Relaxed structures: YAlO3

A uniaxial stress strained YAlO3 along [100]. Positive strain is tensile. Indices refer to the conventional cell of the ordered crystal (Imma). The atoms and the rest of the lattice relaxed, so that the only stress is the imposed one.

YAlO3 (Imma), relaxed in r2SCAN+D3(BJ) (our DFT code):
{"group": "Imma", "cell": {"a": 5.186, "b": 7.387, "c": 5.231}, "sites": [["Al", "4a", 0, 0, 0], ["O", "4e", 0, 0.25, 0.9127], ["O", "8g", 0.25, 0.0478, 0.25], ["Y", "4e", 0, 0.25, 0.4876]]}

YAlO3 (Imma), relaxed in SCAN+rVV10 (VASP):
{"group": "Imma", "cell": {"a": 5.186, "b": 7.386, "c": 5.232}, "sites": [["Al", "4a", 0, 0, 0], ["O", "4e", 0, 0.25, 0.9134], ["O", "8g", 0.25, 0.0473, 0.25], ["Y", "4e", 0, 0.25, 0.4879]]}

YAlO3 (Imma), -1% uniaxial strain along [100], relaxed in r2SCAN (our DFT code):
{"group": "Imma", "cell": {"a": 5.151, "b": 7.437, "c": 5.251}, "sites": [["Al", "4a", 0, 0, 0], ["O", "4e", 0, 0.25, 0.9124], ["O", "8g", 0.25, 0.0482, 0.25], ["Y", "4e", 0, 0.25, 0.4876]]}

YAlO3 (Imma), -1% uniaxial strain along [100], relaxed in PBEsol (our DFT code):
{"group": "Imma", "cell": {"a": 5.141, "b": 7.429, "c": 5.245}, "sites": [["Al", "4a", 0, 0, 0], ["O", "4e", 0, 0.25, 0.9096], ["O", "8g", 0.25, 0.0501, 0.25], ["Y", "4e", 0, 0.25, 0.4864]]}

YAlO3 (Imma), -1% uniaxial strain along [100], relaxed in SCAN+rVV10 (VASP):
{"group": "Imma", "cell": {"a": 5.134, "b": 7.405, "c": 5.24}, "sites": [["Al", "4a", 0, 0, 0], ["O", "4e", 0, 0.25, 0.9137], ["O", "8g", 0.25, 0.0472, 0.25], ["Y", "4e", 0, 0.25, 0.4885]]}

YAlO3 (Imma), -2% uniaxial strain along [100], relaxed in r2SCAN (our DFT code):
{"group": "Imma", "cell": {"a": 5.099, "b": 7.458, "c": 5.259}, "sites": [["Al", "4a", 0, 0, 0], ["O", "4e", 0, 0.25, 0.9127], ["O", "8g", 0.25, 0.0481, 0.25], ["Y", "4e", 0, 0.25, 0.4881]]}

YAlO3 (Imma), -2% uniaxial strain along [100], relaxed in PBEsol (our DFT code):
{"group": "Imma", "cell": {"a": 5.089, "b": 7.449, "c": 5.254}, "sites": [["Al", "4a", 0, 0, 0], ["O", "4e", 0, 0.25, 0.9099], ["O", "8g", 0.25, 0.0501, 0.25], ["Y", "4e", 0, 0.25, 0.4869]]}

YAlO3 (Imma), -2% uniaxial strain along [100], relaxed in SCAN+rVV10 (VASP):
{"group": "Imma", "cell": {"a": 5.083, "b": 7.425, "c": 5.248}, "sites": [["Al", "4a", 0, 0, 0], ["O", "4e", 0, 0.25, 0.914], ["O", "8g", 0.25, 0.0472, 0.25], ["Y", "4e", 0, 0.25, 0.4891]]}

YAlO3 (Imma), -3% uniaxial strain along [100], relaxed in r2SCAN (our DFT code):
{"group": "Imma", "cell": {"a": 5.047, "b": 7.48, "c": 5.267}, "sites": [["Al", "4a", 0, 0, 0], ["O", "4e", 0, 0.25, 0.9129], ["O", "8g", 0.25, 0.048, 0.25], ["Y", "4e", 0, 0.25, 0.4886]]}

YAlO3 (Imma), -3% uniaxial strain along [100], relaxed in PBEsol (our DFT code):
{"group": "Imma", "cell": {"a": 5.037, "b": 7.47, "c": 5.263}, "sites": [["Al", "4a", 0, 0, 0], ["O", "4e", 0, 0.25, 0.9102], ["O", "8g", 0.25, 0.05, 0.25], ["Y", "4e", 0, 0.25, 0.4875]]}

YAlO3 (Imma), -3% uniaxial strain along [100], relaxed in r2SCAN+D3(BJ) (our DFT code):
{"group": "Imma", "cell": {"a": 5.03, "b": 7.448, "c": 5.255}, "sites": [["Al", "4a", 0, 0, 0], ["O", "4e", 0, 0.25, 0.9136], ["O", "8g", 0.25, 0.0476, 0.25], ["Y", "4e", 0, 0.25, 0.4891]]}

YAlO3 (Imma), -3% uniaxial strain along [100], relaxed in SCAN+rVV10 (VASP):
{"group": "Imma", "cell": {"a": 5.031, "b": 7.446, "c": 5.257}, "sites": [["Al", "4a", 0, 0, 0], ["O", "4e", 0, 0.25, 0.9142], ["O", "8g", 0.25, 0.0471, 0.25], ["Y", "4e", 0, 0.25, 0.4895]]}

YAlO3 (Imma), -3% uniaxial strain along [100], other dimensions held, relaxed in r2SCAN (our DFT code):
{"group": "Imma", "cell": {"a": 5.047, "b": 7.417, "c": 5.243}, "sites": [["Al", "4a", 0, 0, 0], ["O", "4e", 0, 0.25, 0.9138], ["O", "8g", 0.25, 0.0473, 0.25], ["Y", "4e", 0, 0.25, 0.4892]]}

YAlO3 (Imma), -3% uniaxial strain along [100], other dimensions held, relaxed in PBEsol (our DFT code):
{"group": "Imma", "cell": {"a": 5.037, "b": 7.409, "c": 5.237}, "sites": [["Al", "4a", 0, 0, 0], ["O", "4e", 0, 0.25, 0.9112], ["O", "8g", 0.25, 0.0493, 0.25], ["Y", "4e", 0, 0.25, 0.4881]]}

YAlO3 (Imma), -3% uniaxial strain along [100], other dimensions held, relaxed in SCAN+rVV10 (VASP):
{"group": "Imma", "cell": {"a": 5.031, "b": 7.387, "c": 5.232}, "sites": [["Al", "4a", 0, 0, 0], ["O", "4e", 0, 0.25, 0.9152], ["O", "8g", 0.25, 0.0464, 0.25], ["Y", "4e", 0, 0.25, 0.4902]]}
